Hexagonal Zr4Mo5Mn3 from first principles

The starting structure is that of HfMo2 (P63/mmc), with the Mo on one of its sites replaced by Mn, and Hf replaced by Zr.

VASP relaxed the atoms and the lattice in PBE, with PBE PAW potentials (Mn_pv, Zr_sv, Mo_pv), a 520 eV cutoff, Gaussian smearing of 0.1 eV and 6×6×2 k-points along the computed cell's own vectors. The spins are collinear and spin–orbit coupling is left out, so no moment has an orbital part. An atom's moment is the part within a sphere round it, so the atoms' moments needn't add up to the cell's. In a test, such moments on V to Ni lay typically 0.2 to 0.4 μB from measured ordered moments. In a test, a search of spin orders like the one below ended with antiparallel spins for three in four known antiferromagnets, and with parallel ones for seven in eight ferromagnets.

Computing times, on virtual CPUs of a shared server
Method | k-points | Work | Runs | Total CPU time
PBE (VASP) | 6×6×2 | 1 cell of 24 atoms, relaxed | 6 | 16 h
A total includes any relaxation, mostly from another method's geometry, and further runs for band edges, spin states, other properties or references, whose cells and meshes can differ.

The PBE formation energy is against the pure elements, each relaxed by the same method, and has no fitted corrections. In a test on known compounds, such values lay typically 0.05 eV per atom from measured enthalpies, and over 0.18 in one case of ten. It doesn't show whether the crystal is stable against other compounds.

The crystal is hexagonal (P63/mmc). Its 24-atom cell in extended XYZ format, in Å:
24
Lattice="5.2939 0 0 -2.6469 4.5846 0 0 0 16.8201" pbc="T T T"
Mn 2.647 0 0
Mn -1.323 2.292 0
Mn 1.323 2.292 0
Mn 2.647 0 8.41
Mn -1.323 2.292 8.41
Mn 1.323 2.292 8.41
Zr 0 0 15.322
Zr 0 0 1.498
Zr 0 0 6.912
Zr 0 0 9.908
Zr 2.647 1.528 2.529
Zr 0 3.056 14.291
Zr 0 3.056 10.939
Zr 2.647 1.528 5.881
Mo 2.647 1.528 14.902
Mo 0 3.056 1.918
Mo 0 3.056 6.492
Mo 2.647 1.528 10.328
Mo 2.647 3.074 12.615
Mo 1.309 0.756 12.615
Mo 3.985 0.756 12.615
Mo 0 1.511 4.205
Mo 1.338 3.829 4.205
Mo -1.338 3.829 4.205

Spin moments in μB, in the same order of atoms:
PBE: 1.46 1.46 1.46 −1.46 −1.46 −1.46 −0.20 −0.20 0.20 0.20 −0.08 −0.08 0.08 0.08 −0.28 −0.28 0.28 0.28 0.00 0.00 0.00 0.00 0.00 0.00

Property | Method and value
Net spin moment of the 24-atom cell | PBE gives 0.00 μB
Formation energy | PBE gives −0.132 eV/atom
Volume | PBE gives 17.01 Å³ per atom

In PBE the state given has antiparallel spins that cancel, and no gap or one of under 0.1 eV. Its spins started with sizes of 4 μB on Mn. The crystal was first relaxed from a start with parallel spins, and two other patterns of signs were then tried at that geometry. The lower lay 4 meV per atom of Mn below the first state, so it was relaxed in its turn and is the one given. The first had parallel spins, with a net moment of 6.14 μB for this cell. So small a difference leaves the true order open. The relaxation kept the symmetry of the atoms and their starting spins. Any distortions of under 0.02 Å were then averaged out.